Relaxed structures: AlB5N6

In AlB5N6, every Al atom was replaced by Sc, In or Sb. Each began in the structure of AlB5N6, and the atoms and the lattice relaxed within its symmetry.

SbB5N6 (P3m1), held on the lattice of AlB5N6, relaxed in PBE (VASP):
{"group": "P3m1", "cell": {"a": 2.654, "c": 13.21}, "sites": [["B", "1a", 0, 0, 0.0163], ["B", "1a", 0, 0, 0.3145], ["B", "1c", "2/3", "1/3", 0.1654], ["B", "1c", "2/3", "1/3", 0.4639], ["B", "1c", "2/3", "1/3", 0.8684], ["N", "1a", 0, 0, 0.2014], ["N", "1a", 0, 0, 0.4966], ["N", "1a", 0, 0, 0.9034], ["N", "1c", "2/3", "1/3", 0.0524], ["N", "1c", "2/3", "1/3", 0.3501], ["N", "1c", "2/3", "1/3", 0.7593], ["Sb", "1a", 0, 0, 0.6583]]}
